Hexagonal TiMoS4 from first principles

The starting structure is that of MoS2 (P6_3/mmc), with 1/2 of the Mo replaced by Ti in one ordered arrangement.

Structure relaxed by PBE+D3(BJ) in the program GPAW.

Computing times, on virtual CPUs of a shared server
Method | k-points | One run
PBE+D3(BJ) (GPAW) | 13×13×3 | 1.9 min on 2 CPUs
r2SCAN+rVV10 (VASP) | 13×13×3 | not given
One run is the wall time to compute the 6-atom cell from scratch, at fixed geometry with those k-points, plus any analysis of its bands, orbitals and charges, which differs between methods.

The density of states is a broadened average over interpolated bands, and can be 20% or more from the value at the Fermi level itself. The formation energy's elemental references include the S8 molecule.

Property | PBE+D3(BJ)
Formation energy (eV/atom) | −1.134
Volume per atom (Å³) | 17.73
Density of states at E_F (states/eV per atom) | 0.23

It has no band gap in PBE+D3(BJ), and the states at the Fermi level are mainly Ti d and S p.

Hexagonal, P-6m2 (No. 187), with a = 3.219 Å, c = 11.859 Å
S 2i (2/3, 1/3, 0.3712), 2h (1/3, 2/3, 0.1299)
Ti 1d (1/3, 2/3, 1/2)
Mo 1e (2/3, 1/3, 0)